Relaxed structures: InN

In InN, one In atom in 24 was replaced by Na or P. All runs used one cell of 48 atoms, in which the atoms and the lattice relaxed.

InN (P63mc), relaxed in r2SCANh:
{"group": "P6_3mc", "cell": {"a": 3.536, "c": 5.701}, "sites": [["In", "2b", "1/3", "2/3", 0.9977], ["N", "2b", "1/3", "2/3", 0.3773]]}

Na substituting for In in InN (P63mc), 1 in 24, spin-polarized, relaxed in r2SCAN:
{"group": "R3", "cell": {"a": 12.313, "c": 17.2}, "sites": [["In", "3a", 0, 0, 0.4981], ["In", "3a", 0, 0, 0.8328], ["In", "9b", 0.0002, 0.3335, 0.9994], ["In", "9b", 0.0007, 0.834, 0.6657], ["In", "9b", 0.0014, 0.5, 0.4994], ["In", "9b", 0.1662, 0.3341, 0.167], ["In", "9b", 0.1662, 0.8327, 0.499], ["In", "9b", 0.1665, 0.6668, 0.6655], ["In", "9b", 0.167, 0.6673, 0.9993], ["N", "3a", 0, 0, 0.3018], ["N", "3a", 0, 0, 0.625], ["N", "3a", 0, 0, 0.9592], ["N", "9b", 0.0001, 0.8329, 0.4596], ["N", "9b", 0.0001, 0.3341, 0.1258], ["N", "9b", 0.0002, 0.8194, 0.1224], ["N", "9b", 0.0002, 0.4995, 0.2919], ["N", "9b", 0.0003, 0.4997, 0.6253], ["N", "9b", 0.1657, 0.1654, 0.7922], ["N", "9b", 0.1667, 0.8329, 0.2932], ["Na", "3a", 0, 0, 0.1656]]}

Na substituting for In in InN (P63mc), 1 in 24, spin-polarized, relaxed in PBEsol:
{"group": "R3", "cell": {"a": 12.277, "c": 17.171}, "sites": [["In", "3a", 0, 0, 0.3316], ["In", "3a", 0, 0, 0.6666], ["In", "9b", 0.0002, 0.3335, 0.8327], ["In", "9b", 0.0007, 0.834, 0.4992], ["In", "9b", 0.0009, 0.5003, 0.3324], ["In", "9b", 0.1663, 0.6668, 0.4996], ["In", "9b", 0.1665, 0.3334, 0], ["In", "9b", 0.1665, 0.8328, 0.3323], ["In", "9b", 0.1668, 0.6674, 0.8328], ["N", "3a", 0, 0, 0.1358], ["N", "3a", 0, 0, 0.4583], ["N", "3a", 0, 0, 0.7927], ["N", "9b", 0.0001, 0.8198, 0.9559], ["N", "9b", 0.0002, 0.3339, 0.959], ["N", "9b", 0.0002, 0.4995, 0.1251], ["N", "9b", 0.0003, 0.4997, 0.4584], ["N", "9b", 0.0004, 0.8333, 0.293], ["N", "9b", 0.1656, 0.165, 0.6254], ["N", "9b", 0.1667, 0.8328, 0.1263], ["Na", "3a", 0, 0, 0.9991]]}

Na substituting for In in InN (P63mc), 1 in 24, spin-polarized, relaxed in r2SCAN+D4:
{"group": "R3", "cell": {"a": 12.28, "c": 17.148}, "sites": [["In", "3a", 0, 0, 0.4981], ["In", "3a", 0, 0, 0.8327], ["In", "9b", 0, 0.3332, 0.3328], ["In", "9b", 0.0007, 0.8339, 0.6657], ["In", "9b", 0.0012, 0.4999, 0.4994], ["In", "9b", 0.1661, 0.334, 0.167], ["In", "9b", 0.1662, 0.8326, 0.499], ["In", "9b", 0.1665, 0.6668, 0.6655], ["In", "9b", 0.1669, 0.1662, 0.3326], ["N", "3a", 0, 0, 0.3013], ["N", "3a", 0, 0, 0.6251], ["N", "3a", 0, 0, 0.9591], ["N", "9b", 0.0001, 0.4995, 0.2919], ["N", "9b", 0.0001, 0.3341, 0.1259], ["N", "9b", 0.0002, 0.8199, 0.1226], ["N", "9b", 0.0003, 0.4997, 0.6254], ["N", "9b", 0.1657, 0.1655, 0.7922], ["N", "9b", 0.1662, 0.6667, 0.1263], ["N", "9b", 0.1667, 0.8329, 0.2932], ["Na", "3a", 0, 0, 0.1655]]}

Na substituting for In in InN (P63mc), 1 in 24, spin-polarized, relaxed in r2SCANh:
{"group": "R3", "cell": {"a": 12.273, "c": 17.172}, "sites": [["In", "3a", 0, 0, 0.4983], ["In", "3a", 0, 0, 0.8322], ["In", "9b", 0.0001, 0.5008, 0.1658], ["In", "9b", 0.0004, 0.3337, 0.9997], ["In", "9b", 0.0006, 0.8337, 0.6658], ["In", "9b", 0.002, 0.4993, 0.4999], ["In", "9b", 0.1651, 0.1645, 0.333], ["In", "9b", 0.1662, 0.6667, 0.6639], ["In", "9b", 0.1663, 0.3354, 0.168], ["N", "3a", 0, 0, 0.2998], ["N", "3a", 0, 0, 0.6254], ["N", "3a", 0, 0, 0.9588], ["N", "9b", 0.0003, 0.4993, 0.2919], ["N", "9b", 0.0003, 0.8179, 0.1212], ["N", "9b", 0.0004, 0.3342, 0.1259], ["N", "9b", 0.166, 0.166, 0.7923], ["N", "9b", 0.1661, 0.6669, 0.1269], ["N", "9b", 0.1663, 0.3336, 0.9587], ["N", "9b", 0.1664, 0.833, 0.2937], ["Na", "3a", 0, 0, 0.1657]]}

P substituting for In in InN (P63mc), 1 in 24, relaxed in r2SCAN:
{"group": "R3", "cell": {"a": 12.208, "c": 17.124}, "sites": [["In", "3a", 0, 0, 0.4995], ["In", "3a", 0, 0, 0.8297], ["In", "9b", 0, 0.835, 0.3296], ["In", "9b", 0.0001, 0.8322, 0.666], ["In", "9b", 0.0002, 0.838, 0.001], ["In", "9b", 0.0003, 0.5022, 0.1667], ["In", "9b", 0.0014, 0.3347, 0.3335], ["In", "9b", 0.0049, 0.5006, 0.8322], ["In", "9b", 0.1675, 0.3382, 0.835], ["N", "3a", 0, 0, 0.266], ["N", "3a", 0, 0, 0.6258], ["N", "3a", 0, 0, 0.9555], ["N", "9b", 0.0012, 0.5006, 0.9576], ["N", "9b", 0.0013, 0.3344, 0.4596], ["N", "9b", 0.0013, 0.5009, 0.628], ["N", "9b", 0.0041, 0.8314, 0.7924], ["N", "9b", 0.1319, 0.1314, 0.1337], ["N", "9b", 0.1669, 0.6703, 0.123], ["N", "9b", 0.1669, 0.8307, 0.6273], ["P", "3a", 0, 0, 0.1664]]}

P substituting for In in InN (P63mc), 1 in 24, relaxed in PBEsol:
{"group": "R3", "cell": {"a": 12.172, "c": 17.094}, "sites": [["In", "3a", 0, 0, 0.3328], ["In", "3a", 0, 0, 0.6632], ["In", "9b", 0, 0.8322, 0.4995], ["In", "9b", 0.0002, 0.8351, 0.163], ["In", "9b", 0.0002, 0.8378, 0.8345], ["In", "9b", 0.0002, 0.5021, 0.0001], ["In", "9b", 0.0014, 0.3347, 0.1668], ["In", "9b", 0.0048, 0.5007, 0.6655], ["In", "9b", 0.1677, 0.3382, 0.6684], ["N", "3a", 0, 0, 0.0997], ["N", "3a", 0, 0, 0.4591], ["N", "3a", 0, 0, 0.7889], ["N", "9b", 0.0011, 0.5005, 0.7909], ["N", "9b", 0.0012, 0.3344, 0.2929], ["N", "9b", 0.0012, 0.5008, 0.4613], ["N", "9b", 0.004, 0.8314, 0.6257], ["N", "9b", 0.1325, 0.132, 0.9668], ["N", "9b", 0.1669, 0.6702, 0.9562], ["N", "9b", 0.1669, 0.8307, 0.4605], ["P", "3a", 0, 0, 0.9997]]}

P substituting for In in InN (P63mc), 1 in 24, relaxed in r2SCAN+D4:
{"group": "R3", "cell": {"a": 12.174, "c": 17.074}, "sites": [["In", "3a", 0, 0, 0.4995], ["In", "3a", 0, 0, 0.8297], ["In", "9b", 0.0001, 0.8352, 0.3297], ["In", "9b", 0.0003, 0.5021, 0.1668], ["In", "9b", 0.0003, 0.838, 0.001], ["In", "9b", 0.0014, 0.3347, 0.3334], ["In", "9b", 0.005, 0.5008, 0.8321], ["In", "9b", 0.1654, 0.6667, 0.3327], ["In", "9b", 0.1677, 0.3384, 0.835], ["N", "3a", 0, 0, 0.2661], ["N", "3a", 0, 0, 0.6259], ["N", "3a", 0, 0, 0.9555], ["N", "9b", 0.0012, 0.5009, 0.628], ["N", "9b", 0.0012, 0.3344, 0.4597], ["N", "9b", 0.0013, 0.5007, 0.9576], ["N", "9b", 0.0041, 0.8313, 0.7924], ["N", "9b", 0.1321, 0.1315, 0.1336], ["N", "9b", 0.1669, 0.6703, 0.123], ["N", "9b", 0.1669, 0.8307, 0.6274], ["P", "3a", 0, 0, 0.1663]]}
